Relaxed structures: MgZnSe2

Films of MgZnSe2 with (11-20) faces were cut to different thicknesses. Each has the bulk's composition, and bare surfaces. Indices refer to the conventional cell of the ordered crystal (R3m). On the cubic axes of the simpler crystal in which Mg and Zn aren't told apart, (11-20) is of the type {110}. The in-plane lattice was held at the bulk's, and all atoms relaxed.

The (11-20) surface of MgZnSe2 (R3m), 4.1 Å film, relaxed in PBE:
8
Lattice="7.1976 0 0 -2.3854 6.7689 0 0 0 15.0718" pbc="T T F"
Se 0.98 4.287 6.254
Se 5.83 1.065 6.413
Zn -1.01 3.334 7.216
Mg 1.429 6.544 7.287
Mg 2.622 3.16 7.785
Zn -2.203 6.718 7.856
Se 4.637 4.45 8.659
Se 2.173 0.902 8.818

The (11-20) surface of MgZnSe2 (R3m), 8.3 Å film, relaxed in PBE:
16
Lattice="7.1976 0 0 -2.3854 6.7689 0 0 0 19.2154" pbc="T T F"
Se 1.12 4.207 6.236
Se 6.042 0.912 6.427
Zn -0.929 3.243 7.045
Mg 1.415 6.609 6.953
Mg 2.297 3.434 8.375
Zn 7.089 0.085 8.482
Se 4.747 4.325 8.615
Se 2.259 0.878 8.672
Se 1.066 4.262 10.544
Se 5.94 0.94 10.6
Zn 5.896 3.469 10.734
Mg 3.49 0.05 10.841
Zn -2.121 6.627 12.17
Mg 2.608 3.224 12.262
Se 4.849 4.296 12.789
Se 2.313 0.822 12.98

The (11-20) surface of MgZnSe2 (R3m), 12.4 Å film, relaxed in PBE:
24
Lattice="7.1976 0 0 -2.3854 6.7689 0 0 0 23.359" pbc="T T F"
Se 1.158 4.17 6.234
Se 6.076 0.885 6.454
Mg 1.437 6.583 6.9
Zn -0.894 3.22 7.05
Mg 2.332 3.419 8.392
Zn 7.112 0.064 8.526
Se 2.277 0.863 8.6
Se 4.78 4.307 8.623
Se 1.108 4.247 10.546
Se 5.991 0.911 10.641
Mg 3.524 0.049 10.713
Zn 5.953 3.434 10.686
Mg 2.331 3.434 12.646
Zn 7.146 0.049 12.673
Se 4.798 4.296 12.718
Se 2.301 0.863 12.813
Se 5.972 0.922 14.736
Zn 5.919 3.449 14.833
Se 1.085 4.247 14.759
Mg 3.525 0.034 14.967
Zn -2.087 6.605 16.309
Mg 2.629 3.199 16.459
Se 4.883 4.27 16.905
Se 2.35 0.785 17.125

The (11-20) surface of MgZnSe2 (R3m), 16.6 Å film, relaxed in PBE:
32
Lattice="7.1976 0 0 -2.3854 6.7689 0 0 0 27.5026" pbc="T T F"
Se 1.17 4.152 6.231
Se 6.089 0.872 6.464
Mg 1.446 6.569 6.881
Zn -0.881 3.209 7.057
Mg 2.347 3.408 8.391
Zn 7.121 0.053 8.541
Se 2.287 0.851 8.575
Se 4.795 4.294 8.634
Se 1.129 4.233 10.549
Mg 3.543 0.035 10.676
Se 6.007 0.898 10.662
Zn 5.976 3.42 10.693
Zn 7.161 0.041 12.714
Mg 2.356 3.426 12.658
Se 4.815 4.29 12.727
Se 2.304 0.864 12.752
Mg 3.549 0.041 14.845
Se 6.008 0.906 14.775
Zn 5.968 3.425 14.789
Se 1.111 4.248 14.751
Zn 7.168 0.035 16.81
Mg 2.35 3.42 16.827
Se 4.815 4.282 16.841
Se 2.322 0.849 16.954
Se 5.988 0.91 18.868
Se 1.095 4.235 18.927
Zn 5.928 3.437 18.962
Mg 3.539 0.023 19.111
Zn -2.074 6.593 20.446
Mg 2.639 3.184 20.622
Se 4.896 4.256 21.038
Se 2.362 0.767 21.272
